Relaxed structures from a DFT study of interstitial B in MgF2 (P42/mnm)

They can include metastable forms and reference structures, such as a clean host or a free molecule. Learned potentials proposed many of the starting structures, and made any amorphous part.

A periodic cell (BF52Mg26, charge +1), relaxed in r2SCAN:
79
Lattice="9.2388 0 -3.0447 0 4.6194 -9.1341 4.6194 9.2388 0" pbc="T T T"
F 10.097 8.262 -10.655
F 10.204 12.859 -10.659
F 8.257 5.504 -10.648
Mg 6.922 6.915 -10.634
F 8.333 10.184 -10.598
Mg 11.545 11.461 -10.617
Mg 9.226 4.581 -9.179
F 10.625 5.999 -9.182
Mg 4.718 4.528 -9.117
F 5.977 6.05 -9.112
F 7.787 7.863 -9.143
Mg 9.215 9.225 -9.093
F 10.642 10.58 -9.096
F 6.088 10.704 -9.137
F 12.442 12.438 -9.105
F 7.878 12.488 -9.114
Mg 4.711 9.438 -8.995
F 3.376 8.067 -8.837
F 0.9 3.797 -7.718
F 3.718 5.54 -7.657
F 8.315 5.532 -7.653
F 5.581 3.718 -7.588
Mg 6.928 6.947 -7.593
Mg 11.479 6.856 -7.615
F 10.114 8.288 -7.582
F 8.284 10.149 -7.598
Mg 11.543 11.511 -7.587
Mg 6.931 11.618 -7.593
Mg 2.365 6.983 -7.546
F 5.612 8.411 -7.543
F 12.961 10.135 -7.534
F 3.789 10.22 -7.472
F 3.22 3.249 -6.08
F 7.846 3.164 -6.057
Mg 4.643 4.617 -6.107
Mg 9.155 4.61 -6.138
F 10.629 5.885 -6.066
F 6.021 6.041 -6.065
F 7.839 7.829 -6.071
Mg 9.197 9.255 -6.08
F 10.503 10.713 -6.112
F 3.228 7.85 -6.012
Mg 4.662 9.235 -6.001
F 6.028 10.686 -6.039
F 12.325 9.636 -4.704
Mg 6.921 2.237 -4.552
Mg 2.328 2.344 -4.556
F 0.882 3.68 -4.559
F 5.549 3.729 -4.562
F 3.695 5.516 -4.634
F 8.352 5.486 -4.566
Mg 6.957 6.939 -4.551
Mg 11.528 6.861 -4.569
F 10.093 8.216 -4.619
F 10.066 3.455 -4.482
F 5.584 8.387 -4.463
F 8.287 10.13 -4.486
Mg 13.592 9.262 -3.15
F 3.254 3.303 -3.119
Mg 4.657 4.744 -3.121
F 3.262 7.591 -3.094
Mg 9.333 9.126 -3.082
F 5.977 1.405 -3.005
F 7.682 3.317 -2.985
Mg 9.143 4.629 -2.971
F 10.645 5.896 -3.042
F 6.071 6.034 -3.006
F 12.447 7.677 -3.011
F 7.883 7.813 -3.033
Mg 4.464 9.123 -2.982
F 1.276 1.558 -2.658
F 3.905 0.798 -1.556
F 5.298 3.56 -1.478
F 3.724 5.451 -1.493
Mg 6.965 7.01 -1.501
F 5.474 8.31 -1.506
Mg 3.501 2.609 -1.39
B 0.712 1.935 -1.272
F 1.93 1.735 -0.422

A periodic cell (BF52Mg26, charge -1, atomic moments summing to 1.1 μB), relaxed in r2SCAN:
79
Lattice="9.2388 0 -3.0447 0 4.6194 -9.1341 4.6194 9.2388 0" pbc="T T T"
F 8.22 10.017 -10.758
Mg 6.878 6.945 -10.653
F 10.15 13.002 -10.662
F 8.128 5.448 -10.614
F 10.158 8.433 -10.595
Mg 11.477 11.542 -10.616
Mg 9.222 4.658 -9.172
F 8.255 11.954 -9.194
Mg 4.526 4.65 -9.12
B 1.568 5.709 -9.093
F 5.966 6.064 -9.123
F 10.638 6.058 -9.069
F 7.809 7.846 -9.133
F 3.242 8.028 -9.15
Mg 4.64 9.326 -9.123
Mg 9.148 9.316 -9.129
F 10.621 10.633 -9.097
F 6.029 10.676 -9.142
F 12.394 12.478 -9.097
F 2.432 4.539 -8.955
Mg 6.942 11.617 -7.66
F 5.51 3.765 -7.59
F 8.29 5.548 -7.631
Mg 6.887 6.947 -7.608
Mg 11.526 6.981 -7.603
Mg 2.374 7.105 -7.555
F 5.529 8.389 -7.587
F 10.115 8.372 -7.618
F 3.699 10.199 -7.582
F 12.947 10.196 -7.579
Mg 11.514 11.578 -7.603
F 5.297 12.746 -7.558
F 3.914 5.781 -7.485
F 8.232 10.088 -7.541
F 7.814 3.242 -6.084
F 3.199 3.317 -6.142
Mg 9.197 4.649 -6.123
Mg 4.642 4.691 -6.065
F 10.591 6.046 -6.115
F 7.846 7.836 -6.079
Mg 9.218 9.249 -6.088
Mg 4.637 9.318 -6.059
F 6.053 10.667 -6.097
F 10.569 10.691 -6.106
F 6.078 6.036 -6.037
F 3.223 7.954 -6.008
Mg 6.899 2.325 -4.586
Mg 2.311 2.365 -4.609
F 0.887 3.746 -4.59
F 5.522 3.744 -4.563
F 10.16 3.784 -4.637
F 8.323 5.535 -4.563
F 3.719 5.593 -4.551
Mg 11.48 6.9 -4.59
F 10.113 8.332 -4.576
F 5.545 8.365 -4.558
F 12.776 10.069 -4.633
F 8.331 10.189 -4.579
Mg 6.953 6.965 -4.548
F 1.408 1.447 -3.129
F 6.004 1.436 -3.081
F 7.851 3.162 -3.068
F 3.226 3.302 -3.113
Mg 9.244 4.553 -3.063
F 6.038 6.035 -3.07
F 12.306 7.767 -3.053
Mg 9.253 9.273 -3.056
Mg 4.627 4.679 -3.047
F 10.572 6.013 -3.037
F 3.172 7.862 -3.046
F 7.841 7.884 -3.02
Mg 13.587 9.151 -3.05
Mg 4.639 9.264 -3.015
F 3.839 1.048 -1.607
Mg 2.352 2.418 -1.572
F 5.395 8.161 -1.567
F 5.532 3.769 -1.532
F 3.704 5.579 -1.541
Mg 6.959 6.92 -1.525

A periodic cell (BF52Mg26, charge -3), relaxed in r2SCAN:
79
Lattice="9.2388 0 -3.0447 0 4.6194 -9.1341 4.6194 9.2388 0" pbc="T T T"
Mg 7.435 6.936 -10.87
F 8.363 10.112 -10.601
Mg 11.555 11.516 -10.599
F 10.166 12.968 -10.611
F 7.944 5.099 -10.318
F 10.64 8.767 -10.266
Mg 9.257 4.531 -9.07
Mg 4.582 4.689 -9.126
F 10.6 6.021 -9.136
F 3.432 7.765 -9.091
F 7.973 7.795 -9.078
Mg 4.728 9.17 -9.119
Mg 9.274 9.291 -9.065
F 6.086 10.604 -9.108
F 7.858 12.427 -9.115
F 5.928 6.056 -8.99
F 10.504 10.839 -9.035
F 12.587 12.231 -9.035
Mg 2.195 7.025 -7.699
F 5.475 3.746 -7.622
F 3.598 5.488 -7.581
F 8.369 5.483 -7.569
Mg 6.975 6.879 -7.624
F 10.259 8.393 -7.582
F 12.912 10.046 -7.59
F 3.775 10.107 -7.594
Mg 6.928 11.536 -7.591
Mg 11.503 11.547 -7.576
F 5.505 12.875 -7.571
F 5.668 8.372 -7.543
F 8.317 10.112 -7.535
F 7.685 3.385 -6.241
F 10.542 6.147 -6.226
F 3.192 3.194 -6.087
Mg 4.589 4.626 -6.1
F 6.04 6.006 -6.057
F 3.392 7.695 -6.061
F 7.912 7.792 -6.086
Mg 4.65 9.199 -6.064
F 10.607 10.661 -6.096
Mg 9.308 4.554 -6.005
Mg 9.324 9.186 -6.048
F 6.036 10.62 -6.04
F 12.604 9.736 -4.785
F 5.439 3.588 -4.705
F 10.769 4.304 -4.69
Mg 7.131 2.313 -4.579
F 9.161 2.649 -4.616
F 8.461 5.548 -4.555
Mg 11.545 6.716 -4.586
Mg 2.362 6.887 -4.615
Mg 7.023 6.878 -4.555
F 5.613 8.296 -4.569
F 8.376 10.08 -4.568
Mg 2.387 2.261 -4.521
F 0.979 3.668 -4.501
F 3.707 5.417 -4.525
F 10.193 8.263 -4.535
F 7.337 3.722 -3.201
F 6.088 1.417 -3.073
F 6.047 6.028 -3.066
F 3.324 7.625 -3.086
F 6.066 10.541 -3.102
F 3.348 3.09 -3.03
Mg 4.825 4.441 -3.029
Mg 9.404 4.418 -2.967
F 12.474 7.658 -3.046
F 7.897 7.823 -3.027
Mg 4.643 9.13 -3.031
Mg 13.693 9.19 -3.038
Mg 9.324 9.259 -3.01
B 9.609 2.098 -2.944
F 10.587 6.072 -2.946
F 3.674 0.881 -1.537
F 3.867 5.465 -1.532
Mg 6.973 6.894 -1.522
F 5.532 8.226 -1.518
Mg 2.184 2.365 -1.42
F 5.662 3.64 -1.421

A periodic cell (BF52Mg26, charge -2, atomic moments summing to 0.5 μB), relaxed in r2SCAN:
79
Lattice="9.2388 0 -3.0447 0 4.6194 -9.1341 4.6194 9.2388 0" pbc="T T T"
Mg 6.949 6.886 -10.609
F 8.364 10.143 -10.613
Mg 11.512 11.479 -10.602
F 10.166 12.952 -10.615
F 7.98 5.237 -10.436
F 10.398 8.614 -10.393
Mg 9.236 4.585 -9.123
Mg 4.594 4.655 -9.117
F 10.611 6.03 -9.142
F 3.513 7.797 -9.066
F 7.903 7.805 -9.092
Mg 4.707 9.265 -9.089
Mg 9.218 9.297 -9.076
F 6.085 10.627 -9.1
F 12.524 12.32 -9.074
F 7.863 12.441 -9.111
F 5.944 6.093 -9.044
F 10.556 10.749 -9.034
Mg 2.241 6.988 -7.714
F 5.535 3.759 -7.621
F 3.64 5.485 -7.585
F 8.327 5.503 -7.607
Mg 6.966 6.924 -7.579
F 10.226 8.407 -7.602
F 3.732 10.108 -7.557
F 12.938 10.082 -7.568
Mg 11.543 11.547 -7.572
Mg 6.942 11.551 -7.58
F 5.496 12.854 -7.552
F 5.666 8.4 -7.541
F 8.305 10.12 -7.538
F 7.792 3.315 -6.191
F 10.532 6.178 -6.218
F 3.26 3.187 -6.079
Mg 4.64 4.612 -6.082
Mg 9.3 4.62 -6.087
F 6.038 6.028 -6.065
F 3.332 7.758 -6.099
F 7.927 7.784 -6.06
Mg 9.317 9.219 -6.056
F 6.036 10.631 -6.051
F 10.594 10.714 -6.073
Mg 4.654 9.209 -6.038
F 10.701 4.21 -4.788
F 12.543 9.71 -4.715
Mg 2.362 2.277 -4.554
F 0.975 3.711 -4.563
F 5.606 3.709 -4.6
F 3.714 5.455 -4.555
Mg 11.532 6.802 -4.6
Mg 2.344 6.925 -4.631
F 8.361 10.09 -4.569
Mg 7.11 2.301 -4.526
F 8.396 5.434 -4.536
Mg 7.021 6.872 -4.54
F 5.605 8.3 -4.545
F 10.175 8.277 -4.539
F 9.14 2.515 -4.421
B 9.97 1.842 -3.224
F 1.461 1.361 -3.101
F 3.394 3.133 -3.108
F 6.083 5.985 -3.055
F 3.31 7.662 -3.107
F 6.029 1.421 -3.041
Mg 9.458 4.325 -3.046
Mg 4.726 4.575 -3.041
F 10.595 6.006 -2.993
F 12.437 7.634 -3.014
F 7.893 7.82 -3.027
Mg 13.697 9.089 -3.016
Mg 4.649 9.181 -2.983
Mg 9.295 9.228 -3.032
F 7.631 3.421 -2.872
F 3.764 0.911 -1.541
Mg 2.441 2.445 -1.498
F 5.566 3.707 -1.46
F 3.794 5.5 -1.524
Mg 6.983 6.893 -1.519
F 5.497 8.154 -1.537

A periodic cell (BF52Mg26, atomic moments summing to 0.6 μB), relaxed in r2SCAN:
79
Lattice="9.2388 0 -3.0447 0 4.6194 -9.1341 4.6194 9.2388 0" pbc="T T T"
Mg 9.183 4.638 -12.151
F 8.316 5.496 -10.577
Mg 6.933 6.88 -10.644
F 10.125 8.38 -10.628
F 8.3 10.191 -10.601
Mg 11.579 11.504 -10.633
F 10.189 12.88 -10.638
Mg 9.249 4.598 -9.116
F 6.024 5.96 -9.104
F 10.647 6.002 -9.11
F 7.801 7.845 -9.126
F 3.11 7.938 -9.11
Mg 4.618 9.216 -9.11
Mg 9.215 9.238 -9.112
F 5.998 10.622 -9.101
F 10.629 10.639 -9.098
F 12.449 12.438 -9.104
Mg 4.703 4.424 -8.98
F 1.154 6.176 -9.016
F 7.875 12.338 -9.032
F 8.312 5.56 -7.633
Mg 2.302 6.916 -7.599
Mg 6.9 6.922 -7.599
F 5.495 8.296 -7.593
F 10.144 8.316 -7.619
F 3.732 10.148 -7.585
F 8.303 10.123 -7.588
F 12.943 10.113 -7.596
Mg 6.894 11.516 -7.557
Mg 11.579 11.503 -7.576
F 5.517 12.937 -7.613
F 5.56 3.636 -7.461
F 3.723 5.504 -7.518
F 7.817 3.255 -6.077
Mg 9.165 4.707 -6.111
F 6.03 5.995 -6.051
F 10.648 6.001 -6.104
F 3.208 7.845 -6.082
F 7.809 7.842 -6.091
Mg 4.615 9.224 -6.069
Mg 9.229 9.225 -6.118
F 10.672 10.592 -6.058
F 3.196 3.216 -6.042
Mg 4.612 4.608 -6.009
F 6.008 10.622 -6.041
F 10.164 8.217 -4.688
F 8.416 0.965 -4.61
Mg 6.971 2.316 -4.566
Mg 2.315 6.931 -4.563
Mg 11.577 6.873 -4.576
F 8.355 10.103 -4.596
Mg 2.317 2.316 -4.52
F 5.474 3.634 -4.478
F 0.844 3.692 -4.549
F 9.926 3.859 -4.536
F 3.75 5.571 -4.529
F 8.288 5.619 -4.54
Mg 6.907 6.968 -4.537
F 5.522 8.326 -4.549
F 6.364 1.146 -3.125
F 1.346 1.433 -3.059
Mg 9.463 9.072 -3.147
F 7.783 3.265 -3.006
F 2.965 3.458 -3.01
Mg 4.59 4.624 -2.996
Mg 9.145 4.702 -2.978
F 6.021 6.04 -3
F 10.624 6.031 -3.032
F 3.24 7.82 -3.03
F 12.434 7.835 -3.049
F 7.859 7.897 -3.001
Mg 4.63 9.218 -3.031
F 4.277 1.593 -2.327
Mg 1.926 2.506 -1.466
F 5.519 3.677 -1.5
F 3.743 5.543 -1.473
Mg 6.918 6.964 -1.464
F 5.533 8.351 -1.472
B 3.577 1.064 -1.286

A periodic cell (BF52Mg26, charge +2, atomic moments summing to 0.6 μB), relaxed in r2SCAN:
79
Lattice="9.2388 0 -3.0447 0 4.6194 -9.1341 4.6194 9.2388 0" pbc="T T T"
Mg 13.756 13.689 -12.171
F 8.321 5.466 -10.697
F 10.142 8.317 -10.682
Mg 7.092 6.946 -10.636
F 8.252 10.09 -10.576
Mg 11.53 11.478 -10.605
F 10.227 12.928 -10.644
F 5.77 6.171 -9.296
F 10.605 6.042 -9.207
Mg 4.637 4.451 -9.098
Mg 9.262 4.578 -9.145
F 3.4 7.812 -9.104
F 7.856 7.797 -9.098
Mg 9.237 9.224 -9.08
F 10.593 10.64 -9.086
F 5.97 10.732 -9.1
F 7.882 12.353 -9.081
F 12.491 12.41 -9.117
Mg 4.61 9.403 -9.034
F 3.661 5.489 -7.678
F 8.223 5.513 -7.708
F 0.964 3.753 -7.637
F 5.601 3.755 -7.582
Mg 11.479 6.893 -7.633
Mg 2.381 6.997 -7.605
Mg 6.885 6.976 -7.59
F 10.149 8.328 -7.578
F 5.568 8.419 -7.58
F 8.27 10.088 -7.57
Mg 6.935 11.528 -7.551
Mg 11.546 11.526 -7.587
F 3.662 10.104 -7.503
F 12.934 10.123 -7.519
Mg 9.113 4.688 -6.172
F 3.264 3.199 -6.064
F 7.839 3.206 -6.077
Mg 4.613 4.631 -6.103
F 10.565 5.975 -6.085
F 5.966 6.072 -6.091
F 7.86 7.789 -6.061
Mg 9.209 9.236 -6.061
F 10.561 10.68 -6.062
F 3.252 7.825 -6.049
Mg 4.644 9.247 -6.006
F 6.001 10.696 -5.988
B 9.959 2.226 -4.554
Mg 6.879 2.306 -4.559
F 10.288 3.614 -4.557
F 3.635 5.503 -4.619
F 8.308 5.455 -4.564
Mg 6.919 6.925 -4.558
Mg 11.496 6.856 -4.565
F 10.183 8.324 -4.575
Mg 2.375 2.369 -4.518
F 0.93 3.732 -4.515
F 5.562 3.785 -4.547
F 5.582 8.399 -4.468
F 12.624 9.855 -4.489
F 8.269 10.087 -4.467
Mg 4.606 4.779 -3.107
F 3.211 7.671 -3.052
Mg 9.255 9.069 -3.053
F 3.4 3.182 -3.024
F 7.833 3.209 -3.048
Mg 9.148 4.689 -2.967
F 10.586 5.979 -3.028
F 6 6.082 -3.017
F 12.469 7.648 -3.012
F 7.91 7.691 -3.032
Mg 4.47 9.112 -2.997
F 5.777 1.548 -2.853
F 1.259 1.6 -2.692
F 3.628 0.616 -1.51
Mg 4.227 2.364 -1.494
F 5.551 3.781 -1.496
F 3.672 5.469 -1.507
Mg 6.929 6.947 -1.484
F 5.532 8.37 -1.513
F 1.285 1.597 -0.34

A periodic cell (BF52Mg26, charge +2, atomic moments summing to 0.6 μB), relaxed in r2SCAN:
79
Lattice="9.2388 0 -3.0447 0 4.6194 -9.1341 4.6194 9.2388 0" pbc="T T T"
F 8.352 5.506 -10.71
F 10.175 12.923 -10.682
Mg 6.962 6.883 -10.635
F 10.075 8.275 -10.648
F 8.347 10.202 -10.588
Mg 11.506 11.47 -10.608
Mg 9.234 4.588 -9.178
F 3.131 8.109 -9.246
F 12.421 12.449 -9.161
Mg 4.68 4.626 -9.098
F 6.065 6 -9.121
F 1.502 6.077 -9.124
F 7.82 7.862 -9.117
Mg 4.826 9.24 -9.1
Mg 9.241 9.216 -9.108
F 10.669 10.57 -9.1
F 6.13 10.66 -9.119
F 7.842 12.559 -9.126
F 8.325 5.547 -7.689
Mg 11.494 6.869 -7.664
F 3.792 10.223 -7.662
F 5.471 12.906 -7.68
F 5.516 3.699 -7.579
F 3.784 5.656 -7.62
Mg 6.944 6.935 -7.598
Mg 2.347 7.013 -7.603
F 5.518 8.295 -7.554
F 8.358 10.213 -7.634
F 12.979 10.174 -7.577
Mg 11.53 11.54 -7.608
Mg 6.961 11.607 -7.607
F 10.14 8.291 -7.55
Mg 9.076 4.603 -6.184
F 10.649 5.819 -6.227
F 7.779 3.214 -6.08
F 3.194 3.328 -6.081
Mg 4.629 4.692 -6.087
F 1.436 5.97 -6.147
F 6.096 6.008 -6.06
F 7.876 7.877 -6.063
Mg 4.634 9.285 -6.072
Mg 9.177 9.328 -6.137
F 6.091 10.636 -6.077
F 10.665 10.587 -6.078
F 3.182 7.91 -6.048
F 12.294 8.052 -5.775
F 8.441 1.029 -4.57
Mg 6.904 2.298 -4.571
Mg 2.341 2.391 -4.582
F 0.832 3.651 -4.588
F 5.49 3.671 -4.593
F 10.153 3.766 -4.566
Mg 11.45 5.232 -4.569
F 8.401 5.565 -4.576
Mg 6.962 6.973 -4.564
B 11.6 7.71 -4.576
F 10.342 8.388 -4.559
F 3.802 5.65 -4.494
F 5.5 8.323 -4.522
F 8.403 10.206 -4.534
F 12.313 8.032 -3.388
F 1.527 1.446 -3.051
F 6.063 1.353 -3.05
F 7.769 3.224 -3.052
Mg 4.819 4.629 -3.065
F 7.897 7.894 -3.059
Mg 9.07 4.613 -2.957
F 6.179 6.012 -3.042
Mg 9.229 9.303 -2.974
Mg 4.725 9.366 -3.046
F 3.135 3.478 -2.924
F 10.644 5.833 -2.923
F 3.795 0.984 -1.472
Mg 2.369 2.269 -1.511
F 5.564 3.637 -1.519
F 4.037 5.601 -1.521
Mg 6.983 6.993 -1.505
F 5.556 8.379 -1.544
Mg 0.122 0.112 -0.021

A periodic cell (BF52Mg26, charge +1), relaxed in r2SCAN:
79
Lattice="9.2388 0 -3.0447 0 4.6194 -9.1341 4.6194 9.2388 0" pbc="T T T"
F 8.278 5.54 -10.722
F 10.173 13.03 -10.703
Mg 6.959 7.016 -10.646
F 10.313 8.523 -10.58
F 8.396 10.245 -10.566
Mg 11.584 11.624 -10.627
Mg 9.248 4.71 -9.174
F 6.003 6.059 -9.184
F 3.21 7.887 -9.164
Mg 4.627 4.623 -9.148
F 1.373 6.099 -9.119
F 10.616 6.15 -9.149
F 7.847 7.896 -9.096
Mg 4.613 9.27 -9.109
Mg 9.272 9.288 -9.07
F 6.014 10.645 -9.118
F 10.642 10.746 -9.071
F 7.847 12.47 -9.12
F 12.494 12.526 -9.135
Mg 4.714 13.82 -9.119
F 3.691 5.582 -7.667
F 8.35 5.644 -7.675
F 5.534 3.748 -7.583
F 0.95 3.762 -7.591
Mg 6.88 6.944 -7.627
Mg 2.326 7.015 -7.61
Mg 11.573 7.018 -7.617
F 5.513 8.35 -7.596
F 12.896 10.133 -7.555
F 3.692 10.18 -7.596
F 8.295 10.153 -7.567
Mg 6.913 11.558 -7.608
Mg 11.596 11.636 -7.6
F 10.197 8.449 -7.52
F 8.154 3.317 -6.377
Mg 9.336 4.836 -6.197
F 3.18 3.244 -6.123
Mg 4.51 4.677 -6.143
F 6.006 5.953 -6.089
F 10.701 6.143 -6.052
F 7.825 7.752 -6.079
F 3.27 7.858 -6.079
Mg 4.607 9.286 -6.077
F 5.953 10.706 -6.076
Mg 9.099 9.206 -6.043
F 10.269 10.846 -5.764
Mg 2.259 2.379 -4.573
F 1.04 3.914 -4.628
F 8.346 5.467 -4.561
F 3.707 5.572 -4.569
Mg 6.896 6.861 -4.573
F 5.563 8.324 -4.601
F 10.13 8.39 -4.56
F 13.145 10.067 -4.571
B 6.104 2.37 -4.545
Mg 8.241 2.704 -4.547
F 5.134 3.507 -4.542
F 10.03 3.666 -4.543
Mg 11.608 7.069 -4.549
F 8.106 10.057 -4.54
F 5.647 1.602 -3.317
F 6.018 5.947 -3.05
F 10.687 6.158 -3.056
F 7.835 7.736 -3.059
Mg 4.714 9.19 -3.074
Mg 9.115 9.185 -3.06
F 1.347 1.479 -3.034
F 3.115 3.298 -2.993
Mg 4.51 4.688 -2.983
F 3.29 7.86 -3.045
F 12.514 7.888 -3.019
Mg 9.355 4.825 -2.923
F 8.152 3.33 -2.718
F 3.671 0.886 -1.532
Mg 2.337 2.306 -1.508
F 5.504 3.73 -1.538
F 3.697 5.596 -1.469
Mg 6.935 6.893 -1.5
F 5.611 8.3 -1.532

A periodic cell (BF52Mg26, atomic moments summing to 0.6 μB), relaxed in r2SCAN:
79
Lattice="9.2388 0 -3.0447 0 4.6194 -9.1341 4.6194 9.2388 0" pbc="T T T"
F 8.309 5.546 -10.696
Mg 6.886 6.93 -10.657
F 10.097 8.312 -10.66
F 8.272 10.125 -10.645
Mg 11.502 11.548 -10.645
F 10.112 12.967 -10.633
Mg 9.167 4.621 -9.167
F 1.446 6.033 -9.223
F 10.582 5.991 -9.189
F 10.57 10.652 -9.15
F 7.785 12.559 -9.19
Mg 4.642 4.672 -9.116
F 6.104 5.995 -9.084
F 7.815 7.853 -9.144
Mg 9.198 9.243 -9.142
Mg 4.653 9.31 -9.098
F 6.067 10.639 -9.133
F 12.408 12.463 -9.126
F 3.224 7.967 -9.005
Mg 11.424 6.85 -7.651
F 12.776 10.052 -7.672
F 0.869 3.717 -7.638
F 5.503 3.718 -7.609
F 8.327 5.536 -7.607
F 3.71 5.578 -7.617
Mg 2.269 6.934 -7.613
Mg 6.95 6.958 -7.605
F 10.08 8.306 -7.626
F 5.542 8.353 -7.595
F 3.722 10.204 -7.585
F 8.319 10.185 -7.612
Mg 11.488 11.54 -7.63
Mg 6.915 11.584 -7.637
F 3.23 3.286 -6.16
F 7.829 3.167 -6.119
Mg 9.211 4.554 -6.106
Mg 4.626 4.674 -6.103
F 6.031 6.029 -6.11
F 10.563 5.954 -6.077
F 12.244 7.702 -6.115
F 3.169 7.821 -6.079
F 7.829 7.862 -6.077
Mg 4.61 9.241 -6.082
Mg 9.216 9.25 -6.092
F 10.601 10.646 -6.095
F 6.019 10.671 -6.093
Mg 6.895 2.326 -4.578
Mg 2.377 2.478 -4.62
F 10.168 3.71 -4.553
F 0.899 3.753 -4.622
F 5.524 3.751 -4.583
F 8.278 5.439 -4.607
F 3.685 5.549 -4.591
Mg 6.953 6.904 -4.591
F 5.462 8.252 -4.568
F 10.131 8.349 -4.577
F 12.841 10.104 -4.566
F 8.328 10.193 -4.567
Mg 11.451 6.873 -4.529
F 6.017 1.413 -3.073
F 7.807 3.211 -3.053
F 3.258 3.373 -3.076
F 6.034 6.043 -3.069
F 8.049 7.616 -3.109
Mg 4.254 9.06 -3.079
Mg 13.817 9.23 -3.076
Mg 9.183 4.611 -3.041
Mg 4.65 4.705 -3.046
F 10.588 5.985 -3.01
F 12.343 7.855 -3.019
Mg 9.242 9.26 -3.031
B 6.107 10.291 -3.042
F 6.865 9.407 -2.383
Mg 6.911 6.958 -1.551
Mg 2.518 2.545 -1.453
F 5.513 3.747 -1.508
F 3.683 5.535 -1.494
F 5.206 8.054 -1.485
F 4.023 1.237 -1.422

A periodic cell (BF52Mg26, charge -2, atomic moments summing to 0.4 μB), relaxed in r2SCAN:
79
Lattice="9.2388 0 -3.0447 0 4.6194 -9.1341 4.6194 9.2388 0" pbc="T T T"
F 8.309 5.554 -10.711
F 8.321 10.121 -10.68
Mg 11.518 11.548 -10.651
F 10.089 12.906 -10.678
Mg 6.79 6.968 -10.618
F 10.107 8.299 -10.593
Mg 4.415 4.706 -9.16
F 6.333 5.632 -9.177
Mg 9.14 4.701 -9.119
F 1.337 6.048 -9.139
F 10.521 6.12 -9.094
B 4.522 6.981 -9.132
F 7.829 7.813 -9.12
F 2.854 8.218 -9.069
Mg 4.796 9.209 -9.096
Mg 9.193 9.222 -9.133
F 10.606 10.631 -9.133
F 5.996 10.744 -9.132
F 7.832 12.385 -9.127
F 12.439 12.442 -9.113
Mg 6.688 6.989 -7.702
F 0.869 3.749 -7.579
F 5.446 3.703 -7.609
Mg 2.378 6.879 -7.634
Mg 11.515 6.937 -7.617
F 10.165 8.378 -7.597
F 8.296 10.144 -7.609
F 12.852 10.138 -7.565
F 3.722 10.198 -7.588
Mg 6.895 11.579 -7.558
Mg 11.469 11.573 -7.609
F 8.278 5.54 -7.542
F 3.291 5.149 -7.33
F 5.889 8.767 -7.31
F 7.807 3.192 -6.1
Mg 4.571 4.553 -6.062
Mg 9.212 4.617 -6.084
F 5.895 6.047 -6.11
F 10.62 6.038 -6.067
F 7.895 7.739 -6.102
F 3.254 7.833 -6.068
Mg 9.184 9.22 -6.1
F 10.565 10.663 -6.069
F 3.299 3.045 -5.979
Mg 4.588 9.337 -6.041
F 5.878 10.846 -5.979
Mg 6.908 2.297 -4.551
F 5.56 3.75 -4.563
F 10.151 3.695 -4.622
F 0.927 3.806 -4.564
F 8.254 5.426 -4.561
F 3.632 5.488 -4.555
Mg 6.906 6.912 -4.644
Mg 11.572 6.902 -4.56
F 10.194 8.339 -4.609
F 5.561 8.422 -4.554
F 8.241 10.055 -4.575
F 12.871 10.091 -4.576
Mg 2.274 2.324 -4.487
F 7.93 7.634 -3.16
F 5.922 1.408 -3.053
F 7.905 3.108 -3.077
Mg 4.62 4.679 -3.053
F 10.604 6.028 -3.057
F 5.889 6.2 -3.14
F 3.238 7.81 -3.055
Mg 9.218 9.138 -3.092
Mg 9.223 0.015 -3.037
F 1.287 1.495 -3.025
F 3.28 3.195 -3.022
Mg 9.271 4.535 -3.048
F 12.438 7.841 -3.037
Mg 4.614 9.252 -3.029
F 3.305 0.467 -1.821
F 5.916 4.095 -1.791
Mg 6.933 6.929 -1.57
F 3.747 5.538 -1.508
F 5.509 8.34 -1.517
Mg 2.471 2.234 -1.437
